Relaxed structures: KLi2AsBr6

In KLi2AsBr6, every K atom was replaced by Na, Rb or Cs. Each began in the structure of KLi2AsBr6, and the atoms and the lattice relaxed within its symmetry.

KLi2AsBr6 (R-3), relaxed in PBEsol:
{"group": "R-3", "cell": {"a": 6.668, "c": 23.448}, "sites": [["As", "3b", 0, 0, 0.5], ["Br", "18f", 0.0017, 0.6747, 0.4359], ["K", "3a", 0, 0, 0], ["Li", "6c", 0, 0, 0.1686]]}

KLi2AsBr6 (R-3), relaxed in r2SCAN+SOC:
{"group": "R-3", "cell": {"a": 6.763, "c": 23.465}, "sites": [["As", "3b", 0, 0, 0.5], ["Br", "18f", 0.0018, 0.6767, 0.4355], ["K", "3a", 0, 0, 0], ["Li", "6c", 0, 0, 0.1698]]}

NaLi2AsBr6 (R-3), relaxed in PBEsol:
{"group": "R-3", "cell": {"a": 6.651, "c": 20.808}, "sites": [["As", "3b", 0, 0, 0.5], ["Br", "18f", 0.0004, 0.3267, 0.5725], ["Li", "6c", 0, 0, 0.1706], ["Na", "3a", 0, 0, 0]]}

NaLi2AsBr6 (R-3), relaxed in r2SCAN+SOC:
{"group": "R-3", "cell": {"a": 6.744, "c": 20.605}, "sites": [["As", "3b", 0, 0, 0.5], ["Br", "18f", 0.0011, 0.3253, 0.5737], ["Li", "6c", 0, 0, 0.173], ["Na", "3a", 0, 0, 0]]}

RbLi2AsBr6 (R-3), relaxed in r2SCAN+SOC:
{"group": "R-3", "cell": {"a": 6.772, "c": 24.642}, "sites": [["As", "3b", 0, 0, 0.5], ["Br", "18f", 0.0026, 0.6773, 0.4387], ["Li", "6c", 0, 0, 0.169], ["Rb", "3a", 0, 0, 0]]}

CsLi2AsBr6 (R-3), relaxed in PBEsol:
{"group": "R-3", "cell": {"a": 6.69, "c": 25.555}, "sites": [["As", "3b", 0, 0, 0.5], ["Br", "18f", 0.0037, 0.6765, 0.4413], ["Cs", "3a", 0, 0, 0], ["Li", "6c", 0, 0, 0.1676]]}

CsLi2AsBr6 (R-3), relaxed in r2SCAN+SOC:
{"group": "R-3", "cell": {"a": 6.784, "c": 25.962}, "sites": [["As", "3b", 0, 0, 0.5], ["Br", "18f", 0.0036, 0.6782, 0.4418], ["Cs", "3a", 0, 0, 0], ["Li", "6c", 0, 0, 0.1683]]}
